Relaxed structures: CuAsS

The amount of P in CuAsS was varied, by putting it in place of one As atom in cells of 24 and 12 atoms. In each cell the atoms and the lattice relaxed.

CuAsS (Pnma), relaxed in rev-vdW-DF2 (CP2K):
{"group": "Pnma", "cell": {"a": 11.454, "b": 3.833, "c": 5.476}, "sites": [["As", "4c", 0.0158, 0.75, 0.6512], ["Cu", "4c", 0.1781, 0.75, 0.9399], ["S", "4c", 0.1681, 0.25, 0.171]]}

P substituting for As in CuAsS (Pnma), 12.5% P, relaxed in r2SCAN (our DFT code):
24
Lattice="0.0032 3.7472 5.3886 0.0032 -3.7472 5.3886 11.3122 0 0.0067" pbc="T T T"
S 7.575 0.932 1.759
As 11.168 0.977 1.929
Cu 3.679 0.938 2.331
Cu 7.635 -0.937 3.065
As 0.163 -0.937 3.538
S 3.755 -0.937 3.636
S 9.502 2.81 4.422
S 9.414 -0.937 4.471
As 5.814 -0.937 4.577
As 5.806 2.81 4.572
Cu 1.822 2.81 4.909
Cu 1.984 -0.937 5.056
Cu 9.375 -2.814 5.764
Cu 9.375 0.941 5.764
As 5.51 -2.812 6.212
As 5.51 0.938 6.212
S 1.894 -2.832 6.323
S 1.894 0.958 6.323
S 7.578 0.942 7.148
As 11.172 0.897 7.317
Cu 3.682 0.936 7.719
Cu 7.659 -0.937 8.457
P 0.119 -0.937 8.877
S 3.737 -0.937 9.026

P substituting for As in CuAsS (Pnma), 12.5% P, relaxed in PBEsol (our DFT code):
24
Lattice="0.0043 3.7337 5.3333 0.0043 -3.7337 5.3333 11.225 0 0.0091" pbc="T T T"
S 7.533 0.929 1.755
As 11.066 0.975 1.911
Cu 3.634 0.933 2.325
Cu 7.595 -0.933 3.016
As 0.18 -0.933 3.504
S 3.712 -0.933 3.587
S 9.331 -0.933 4.438
S 9.416 2.8 4.392
As 5.785 -0.933 4.526
As 5.774 2.8 4.519
Cu 1.824 2.8 4.881
Cu 1.985 -0.933 5.026
Cu 9.292 -2.807 5.686
Cu 9.292 0.94 5.686
S 1.892 -2.825 6.245
As 5.456 -2.802 6.155
As 5.456 0.935 6.155
S 1.892 0.958 6.245
S 7.537 0.937 7.088
As 11.07 0.892 7.244
Cu 3.638 0.933 7.658
Cu 7.619 -0.933 8.355
P 0.132 -0.933 8.788
S 3.692 -0.933 8.92

P substituting for As in CuAsS (Pnma), 12.5% P, relaxed in rev-vdW-DF2 (CP2K):
24
Lattice="-0.0001 3.7974 5.459 -0.0001 -3.7974 5.459 11.4392 0 -0.0001" pbc="T T T"
S 7.658 0.946 1.81
As 11.271 0.993 1.942
Cu 3.677 0.952 2.366
Cu 7.758 -0.949 3.101
As 0.188 -0.949 3.574
S 3.803 -0.949 3.657
S 9.527 -0.949 4.545
S 9.626 2.848 4.493
As 5.901 -0.949 4.639
As 5.893 2.848 4.637
Cu 1.884 2.848 4.968
Cu 2.045 -0.949 5.116
Cu 9.414 -2.852 5.821
Cu 9.414 0.954 5.821
As 5.549 -2.849 6.297
As 5.549 0.95 6.297
S 1.908 -2.871 6.377
S 1.908 0.972 6.377
S 7.658 0.953 7.269
As 11.271 0.905 7.401
Cu 3.677 0.946 7.825
Cu 7.775 -0.949 8.568
P 0.133 -0.949 8.991
S 3.781 -0.949 9.122

P substituting for As in CuAsS (Pnma), 25% P, relaxed in r2SCAN (our DFT code):
12
Lattice="0 3.7271 0 0.0067 0 5.366 11.2781 0 0.0142" pbc="T T T"
Cu 9.375 0.932 0.386
As 5.496 0.932 0.83
S 1.877 0.932 0.933
S 7.57 0.932 1.751
As 11.145 0.932 1.968
Cu 3.664 0.932 2.321
Cu 7.639 2.795 3.067
P 0.125 2.795 3.499
S 3.723 2.795 3.632
S 9.475 2.795 4.422
As 5.794 2.795 4.558
Cu 1.826 2.795 4.916

P substituting for As in CuAsS (Pnma), 25% P, relaxed in PBEsol (our DFT code):
12
Lattice="0 3.7159 0 0.0083 0 5.3077 11.1923 0 0.0173" pbc="T T T"
Cu 9.294 0.929 0.363
As 5.442 0.929 0.829
S 1.871 0.929 0.908
S 7.529 0.929 1.746
As 11.043 0.929 1.954
Cu 3.619 0.929 2.313
Cu 7.601 2.787 3.019
P 0.139 2.787 3.461
S 3.678 2.787 3.58
S 9.395 2.787 4.388
As 5.763 2.787 4.502
Cu 1.829 2.787 4.886

P substituting for As in CuAsS (Pnma), 25% P, relaxed in rev-vdW-DF2 (CP2K):
12
Lattice="0 3.8007 0 0.0145 0 5.4168 11.3686 0 0.0306" pbc="T T T"
Cu 9.42 0.95 0.35
As 5.513 0.95 0.842
S 1.895 0.95 0.946
S 7.638 0.95 1.774
As 11.212 0.95 2.011
Cu 3.659 0.95 2.422
Cu 7.774 2.851 3.031
P 0.15 2.851 3.526
S 3.748 2.851 3.683
S 9.568 2.851 4.476
As 5.877 2.851 4.599
Cu 1.844 2.851 5.023
